Relaxed structures: Zr2PtNiSn2

One point defect at a time was put into Zr2PtNiSn2: Sn vacancy (10-fold site); Ni-on-Sn antisite (10-fold site); Ni interstitial. The perfect cell has 24 atoms. Its lattice was held, and the atoms relaxed.

A neutral Sn vacancy (10-fold site) in Zr2PtNiSn2 (R3m), 24-atom cell, relaxed in PBEsol (VASP):
{"group": "R3m", "cell": {"a": 8.786, "c": 21.511}, "sites": [["Ni", "3a", 0, 0, 0.6244], ["Ni", "9b", 0.0115, 0.5057, 0.6259], ["Pt", "3a", 0, 0, 0.1247], ["Pt", "9b", 0.1676, 0.3352, 0.4584], ["Sn", "3a", 0, 0, 0.7448], ["Sn", "9b", 0.0026, 0.5013, 0.2529], ["Sn", "9b", 0.1683, 0.3367, 0.0801], ["Zr", "3a", 0, 0, 0.5029], ["Zr", "3a", 0, 0, 0.9981], ["Zr", "9b", 0.005, 0.5025, 0.9961], ["Zr", "9b", 0.1678, 0.3356, 0.8371]]}

A neutral Ni-on-Sn antisite (10-fold site) in Zr2PtNiSn2 (R3m), 24-atom cell, spin-polarized, relaxed in PBEsol (VASP):
{"group": "R3m", "cell": {"a": 8.786, "c": 21.511}, "sites": [["Ni", "3a", 0, 0, 0.2554], ["Ni", "3a", 0, 0, 0.6234], ["Ni", "9b", 0.0032, 0.5016, 0.6251], ["Pt", "3a", 0, 0, 0.1267], ["Pt", "9b", 0.1672, 0.3344, 0.4586], ["Sn", "3a", 0, 0, 0.744], ["Sn", "9b", 0.0021, 0.5011, 0.2532], ["Sn", "9b", 0.1676, 0.3353, 0.0799], ["Zr", "3a", 0, 0, 0.5029], ["Zr", "3a", 0, 0, 0.9979], ["Zr", "9b", 0.0102, 0.5051, 0.9949], ["Zr", "9b", 0.1682, 0.3364, 0.8382]]}

A neutral Ni interstitial in Zr2PtNiSn2 (R3m), 24-atom cell, relaxed in PBEsol (VASP):
{"group": "R3m", "cell": {"a": 8.786, "c": 21.511}, "sites": [["Ni", "3a", 0, 0, 0.1154], ["Ni", "3a", 0, 0, 0.8775], ["Ni", "9b", 0.0017, 0.5008, 0.1134], ["Pt", "3a", 0, 0, 0.6162], ["Pt", "9b", 0.0005, 0.5002, 0.6147], ["Sn", "3a", 0, 0, 0.236], ["Sn", "3a", 0, 0, 0.7444], ["Sn", "9b", 0.0044, 0.5022, 0.2348], ["Sn", "9b", 0.1678, 0.3355, 0.076], ["Zr", "3a", 0, 0, 0.4869], ["Zr", "3a", 0, 0, 0.9964], ["Zr", "9b", 0.167, 0.3339, 0.326], ["Zr", "9b", 0.1684, 0.3368, 0.8194]]}
